Relaxed structures: Na2YScSe4

In Na2YScSe4, a fraction x of the Sc atoms was replaced by In. Every composition used one cell of 16 atoms with 2 of these sites, and the atoms and the lattice relaxed.

Na2YScSe4 (P2/m), relaxed in HSE06 (VASP):
{"group": "P2/m", "cell": {"a": 6.974, "b": 4.024, "c": 7.316, "beta": 108.52}, "sites": [["Na", "1a", 0, 0, 0], ["Na", "1e", 0.5, 0.5, 0], ["Sc", "1g", 0.5, 0, 0.5], ["Se", "2m", 0.253, 0, 0.7265], ["Se", "2n", 0.2701, 0.5, 0.2793], ["Y", "1f", 0, 0.5, 0.5]]}

Na2YScSe4 (P2/m), relaxed in PBEsol (VASP):
{"group": "P2/m", "cell": {"a": 6.91, "b": 3.989, "c": 7.262, "beta": 108.49}, "sites": [["Na", "1a", 0, 0, 0], ["Na", "1e", 0.5, 0.5, 0], ["Sc", "1g", 0.5, 0, 0.5], ["Se", "2m", 0.2537, 0, 0.7278], ["Se", "2n", 0.2701, 0.5, 0.2784], ["Y", "1f", 0, 0.5, 0.5]]}

Na4Y2ScInSe8 (C2/m), relaxed in PBEsol (VASP):
{"group": "C2/m", "cell": {"a": 13.879, "b": 8.034, "c": 8.319, "beta": 123.71}, "sites": [["In", "2c", 0, 0, 0.5], ["Na", "2a", 0, 0, 0], ["Na", "2b", 0, 0.5, 0], ["Na", "4e", 0.25, 0.25, 0], ["Sc", "2d", 0, 0.5, 0.5], ["Se", "4i", 0.2367, 0.5, 0.7257], ["Se", "4i", 0.2406, 0, 0.7312], ["Se", "8j", 0.0043, 0.254, 0.2761], ["Y", "4f", 0.25, 0.25, 0.5]]}

Na2YInSe4 (P2/m), relaxed in HSE06 (VASP):
{"group": "P2/m", "cell": {"a": 7.038, "b": 4.048, "c": 7.391, "beta": 108.77}, "sites": [["In", "1g", 0.5, 0, 0.5], ["Na", "1a", 0, 0, 0], ["Na", "1e", 0.5, 0.5, 0], ["Se", "2m", 0.2462, 0, 0.73], ["Se", "2n", 0.2699, 0.5, 0.2788], ["Y", "1f", 0, 0.5, 0.5]]}

Na2YInSe4 (P2/m), relaxed in PBEsol (VASP):
{"group": "P2/m", "cell": {"a": 6.995, "b": 4.023, "c": 7.347, "beta": 108.82}, "sites": [["In", "1g", 0.5, 0, 0.5], ["Na", "1a", 0, 0, 0], ["Na", "1e", 0.5, 0.5, 0], ["Se", "2m", 0.2454, 0, 0.7317], ["Se", "2n", 0.2686, 0.5, 0.2768], ["Y", "1f", 0, 0.5, 0.5]]}

Na2YInSe4 (P2/m), relaxed in r2SCAN (VASP):
{"group": "P2/m", "cell": {"a": 7.049, "b": 4.057, "c": 7.353, "beta": 108.96}, "sites": [["In", "1g", 0.5, 0, 0.5], ["Na", "1a", 0, 0, 0], ["Na", "1e", 0.5, 0.5, 0], ["Se", "2m", 0.2471, 0, 0.7324], ["Se", "2n", 0.268, 0.5, 0.2756], ["Y", "1f", 0, 0.5, 0.5]]}
